Relaxed structures: Mn3Ni

In Mn3Ni, every Mn atom was replaced by Ti, Co or Hf. Each began in the structure of Mn3Ni, and the atoms and the lattice relaxed within its symmetry.

Mn3Ni (I4/mmm), spin-polarized, relaxed in PBEsol (VASP):
{"group": "I4/mmm", "cell": {"a": 3.5, "c": 13.853}, "sites": [["Mn", "4c", 0, 0.5, 0], ["Mn", "4d", 0, 0.5, 0.25], ["Mn", "4e", 0, 0, 0.127], ["Ni", "4e", 0, 0, 0.377]]}

Ti3Ni (I4/mmm), unstable to distortion according to a learned potential, relaxed in PBEsol (VASP):
{"group": "I4/mmm", "cell": {"a": 3.755, "c": 16.581}, "sites": [["Ni", "4e", 0, 0, 0.3789], ["Ti", "4c", 0, 0.5, 0], ["Ti", "4d", 0, 0.5, 0.25], ["Ti", "4e", 0, 0, 0.1248]]}

Co3Ni (I4/mmm), spin-polarized, relaxed in PBEsol (VASP):
{"group": "I4/mmm", "cell": {"a": 3.471, "c": 13.776}, "sites": [["Co", "4c", 0, 0.5, 0], ["Co", "4d", 0, 0.5, 0.25], ["Co", "4e", 0, 0, 0.126], ["Ni", "4e", 0, 0, 0.3751]]}
